Relaxed structures: MgTe2

In MgTe2, one Te atom in 32 was replaced by Se or Sb. All runs used one cell of 48 atoms, in which the atoms and the lattice relaxed.

Se substituting for Te in MgTe2 (Pnnm), 1 in 32, relaxed in r2SCAN:
48
Lattice="-11.5771 0.0066 0 5.7845 7.0875 8.8559 -5.7926 7.0941 -8.8559" pbc="T T T"
Te -15.593 6.284 -6.663
Te -9.79 6.273 -6.651
Te -13.379 7.936 -6.642
Te -7.577 7.931 -6.628
Te -4.696 9.809 -4.452
Te -12.691 4.384 -4.442
Te -6.923 4.36 -4.379
Mg -11.578 7.103 -4.43
Mg -5.796 7.07 -4.423
Te -10.484 9.822 -4.425
Mg -2.882 3.54 -2.222
Te -9.794 6.26 -2.208
Te -3.991 6.254 -2.206
Te -7.58 7.917 -2.211
Te -1.781 7.915 -2.202
Mg -8.7 10.639 -2.202
Mg -2.873 10.649 -2.219
Mg -8.782 3.504 -2.107
Mg -5.795 0.01 0
Mg -11.526 0.151 0
Se -10.479 2.743 0
Te -4.679 2.728 0
Te -0.989 4.279 0
Te -6.903 4.376 0
Mg -11.569 7.082 0
Mg -5.789 7.098 0
Te -10.488 9.82 0
Te -4.676 9.816 0
Te -6.896 11.467 0
Te -1.09 11.516 0
Mg -8.782 3.504 2.107
Mg -2.882 3.54 2.222
Te -9.794 6.26 2.208
Te -3.991 6.254 2.206
Te -7.58 7.917 2.211
Te -1.781 7.915 2.202
Mg -8.7 10.639 2.202
Mg -2.873 10.649 2.219
Te -6.923 4.36 4.379
Te -1.113 4.377 4.442
Mg -5.796 7.07 4.423
Mg -0.001 7.096 4.43
Te 1.093 9.816 4.425
Te -4.696 9.809 4.452
Te -1.802 7.93 6.642
Te 4 7.924 6.628
Te -4.015 6.277 6.663
Te 1.788 6.267 6.651

Se substituting for Te in MgTe2 (Pnnm), 1 in 32, relaxed in PBEsol:
48
Lattice="-11.4398 0.01 0 5.7138 7.0131 8.7851 -5.726 7.0231 -8.7851" pbc="T T T"
Te -15.426 6.213 -6.617
Te -9.693 6.204 -6.601
Te -13.21 7.863 -6.583
Te -7.478 7.856 -6.561
Te -12.555 4.349 -4.407
Mg -11.44 7.032 -4.395
Mg -5.722 6.989 -4.384
Te -10.352 9.721 -4.394
Te -4.631 9.7 -4.415
Te -6.865 4.319 -4.327
Mg -2.846 3.506 -2.202
Te -9.69 6.192 -2.193
Te -3.956 6.185 -2.183
Te -7.476 7.849 -2.196
Te -1.746 7.845 -2.183
Mg -8.602 10.532 -2.183
Mg -2.839 10.545 -2.203
Mg -8.682 3.467 -2.086
Mg -5.734 0.015 0
Mg -11.397 0.168 0
Se -10.339 2.713 0
Te -4.608 2.694 0
Te -0.991 4.238 0
Te -6.828 4.345 0
Mg -11.437 7.009 0
Mg -5.721 7.034 0
Te -10.359 9.714 0
Te -4.604 9.714 0
Te -6.83 11.358 0
Te -1.088 11.421 0
Mg -8.682 3.467 2.086
Mg -2.846 3.506 2.202
Te -9.69 6.192 2.193
Te -3.956 6.185 2.183
Te -7.476 7.849 2.196
Te -1.746 7.845 2.183
Mg -8.602 10.532 2.183
Mg -2.839 10.545 2.203
Te -6.865 4.319 4.327
Te -1.115 4.339 4.407
Mg -5.722 6.989 4.384
Mg 0 7.022 4.395
Te -4.631 9.7 4.415
Te 1.088 9.711 4.394
Te -3.986 6.203 6.617
Te 1.747 6.194 6.601
Te 3.962 7.846 6.561
Te -1.771 7.853 6.583

Sb substituting for Te in MgTe2 (Pnnm), 1 in 32, relaxed in r2SCAN:
48
Lattice="-11.638 -0.0132 0 5.8271 7.1432 8.8089 -5.8109 7.1301 -8.8089" pbc="T T T"
Te -15.635 6.261 -6.593
Te -9.834 6.289 -6.597
Te -13.436 7.946 -6.607
Te -7.615 7.957 -6.629
Te -4.717 9.867 -4.46
Te -12.739 4.392 -4.38
Te -6.925 4.392 -4.385
Mg -11.624 7.128 -4.398
Mg -5.824 7.13 -4.422
Te -10.522 9.862 -4.425
Mg -2.906 3.577 -2.167
Te -9.821 6.304 -2.195
Te -4.018 6.314 -2.213
Te -7.612 7.97 -2.208
Te -1.805 7.976 -2.209
Mg -8.725 10.686 -2.211
Mg -2.893 10.709 -2.218
Mg -8.703 3.575 -2.147
Sb -10.552 2.654 0
Te -4.699 2.716 0
Te -6.886 4.408 0
Te -1.057 4.409 0
Mg -5.798 7.143 0
Mg -0.007 7.131 0
Te -10.53 9.853 0
Te -4.705 9.876 0
Te -6.92 11.526 0
Te -1.097 11.534 0
Mg -11.612 14.25 0
Mg -5.803 14.252 0
Mg -8.703 3.575 2.147
Mg -2.906 3.577 2.167
Te -9.821 6.304 2.195
Te -4.018 6.314 2.213
Te -7.612 7.97 2.208
Te -1.805 7.976 2.209
Mg -8.725 10.686 2.211
Mg -2.893 10.709 2.218
Te -6.925 4.392 4.385
Te -1.101 4.406 4.38
Mg -5.824 7.13 4.422
Mg 0.014 7.141 4.398
Te 1.116 9.875 4.425
Te -4.717 9.867 4.46
Te -3.997 6.274 6.593
Te 1.804 6.302 6.597
Te -1.798 7.959 6.607
Te 4.023 7.97 6.629

Sb substituting for Te in MgTe2 (Pnnm), 1 in 32, relaxed in PBEsol:
48
Lattice="-11.4967 0.0007 0 5.7479 7.075 8.7106 -5.7487 7.0757 -8.7106" pbc="T T T"
Te -7.504 7.919 -6.579
Te -15.454 6.214 -6.513
Te -9.721 6.245 -6.518
Te -13.264 7.905 -6.53
Mg -5.77 7.081 -4.38
Te -10.394 9.784 -4.382
Te -4.657 9.778 -4.384
Te -12.597 4.379 -4.34
Te -6.859 4.372 -4.331
Mg -11.489 7.082 -4.347
Te -9.725 6.246 -2.166
Te -3.994 6.254 -2.196
Te -7.523 7.918 -2.185
Te -1.788 7.923 -2.187
Mg -8.629 10.6 -2.189
Mg -2.875 10.626 -2.193
Mg -8.629 3.538 -2.127
Mg -2.864 3.557 -2.14
Sb -10.42 2.634 0
Te -4.636 2.69 0
Te -6.829 4.376 0
Te -1.064 4.391 0
Mg -5.744 7.08 0
Mg -0.025 7.075 0
Te -10.401 9.77 0
Te -4.65 9.786 0
Te -6.86 11.443 0
Te -1.107 11.441 0
Mg -11.466 14.124 0
Mg -5.74 14.137 0
Mg -8.629 3.538 2.127
Mg -2.864 3.557 2.14
Te -9.725 6.246 2.166
Te -3.994 6.254 2.196
Te -7.523 7.918 2.185
Te -1.788 7.923 2.187
Mg -8.629 10.6 2.189
Mg -2.875 10.626 2.193
Te -6.859 4.372 4.331
Te -1.1 4.378 4.34
Mg 0.007 7.081 4.347
Mg -5.77 7.081 4.38
Te -4.657 9.778 4.384
Te 1.103 9.783 4.382
Te -3.957 6.213 6.513
Te 1.775 6.244 6.518
Te -1.767 7.904 6.53
Te 3.992 7.918 6.579
